Relaxed structures: GeSi13

Biaxial strain was applied to GeSi13 in the (0001) plane. Positive strain is tensile. Indices refer to the conventional cell of the ordered crystal (R3m). On the cubic axes of the simpler crystal in which Si and Ge aren't told apart, (0001) is of the type {111}. The atoms and the rest of the lattice relaxed, so that the only stress is the imposed one.

GeSi13 (R3m), +1.2% biaxial strain in the (0001) plane, relaxed in PBEsol (Quantum ESPRESSO):
{"group": "R3m", "cell": {"a": 3.898, "c": 65.665}, "sites": [["Ge", "3a", 0, 0, 0.1073], ["Si", "3a", 0, 0, 0.0707], ["Si", "3a", 0, 0, 0.2143], ["Si", "3a", 0, 0, 0.2502], ["Si", "3a", 0, 0, 0.3566], ["Si", "3a", 0, 0, 0.3925], ["Si", "3a", 0, 0, 0.5002], ["Si", "3a", 0, 0, 0.5361], ["Si", "3a", 0, 0, 0.6425], ["Si", "3a", 0, 0, 0.6784], ["Si", "3a", 0, 0, 0.7863], ["Si", "3a", 0, 0, 0.822], ["Si", "3a", 0, 0, 0.9284], ["Si", "3a", 0, 0, 0.9643]]}

GeSi13 (R3m), +2.4% biaxial strain in the (0001) plane, relaxed in PBEsol (Quantum ESPRESSO):
{"group": "R3m", "cell": {"a": 3.945, "c": 65.34}, "sites": [["Ge", "3a", 0, 0, 0.1074], ["Si", "3a", 0, 0, 0.0706], ["Si", "3a", 0, 0, 0.2142], ["Si", "3a", 0, 0, 0.2503], ["Si", "3a", 0, 0, 0.3565], ["Si", "3a", 0, 0, 0.3926], ["Si", "3a", 0, 0, 0.5001], ["Si", "3a", 0, 0, 0.5362], ["Si", "3a", 0, 0, 0.6424], ["Si", "3a", 0, 0, 0.6785], ["Si", "3a", 0, 0, 0.7862], ["Si", "3a", 0, 0, 0.8221], ["Si", "3a", 0, 0, 0.9283], ["Si", "3a", 0, 0, 0.9644]]}

GeSi13 (R3m), +3.6% biaxial strain in the (0001) plane, relaxed in PBEsol (Quantum ESPRESSO):
{"group": "R3m", "cell": {"a": 3.991, "c": 65.038}, "sites": [["Ge", "3a", 0, 0, 0.1075], ["Si", "3a", 0, 0, 0.0705], ["Si", "3a", 0, 0, 0.2142], ["Si", "3a", 0, 0, 0.2504], ["Si", "3a", 0, 0, 0.3564], ["Si", "3a", 0, 0, 0.3927], ["Si", "3a", 0, 0, 0.5001], ["Si", "3a", 0, 0, 0.5363], ["Si", "3a", 0, 0, 0.6423], ["Si", "3a", 0, 0, 0.6786], ["Si", "3a", 0, 0, 0.7861], ["Si", "3a", 0, 0, 0.8222], ["Si", "3a", 0, 0, 0.9282], ["Si", "3a", 0, 0, 0.9645]]}

GeSi13 (R3m), +3.6% biaxial strain in the (0001) plane, other dimensions held, relaxed in PBEsol (Quantum ESPRESSO):
{"group": "R3m", "cell": {"a": 3.991, "c": 66.015}, "sites": [["Ge", "3a", 0, 0, 0.1074], ["Si", "3a", 0, 0, 0.0706], ["Si", "3a", 0, 0, 0.2143], ["Si", "3a", 0, 0, 0.2503], ["Si", "3a", 0, 0, 0.3565], ["Si", "3a", 0, 0, 0.3926], ["Si", "3a", 0, 0, 0.5002], ["Si", "3a", 0, 0, 0.5362], ["Si", "3a", 0, 0, 0.6424], ["Si", "3a", 0, 0, 0.6785], ["Si", "3a", 0, 0, 0.7862], ["Si", "3a", 0, 0, 0.8221], ["Si", "3a", 0, 0, 0.9284], ["Si", "3a", 0, 0, 0.9644]]}
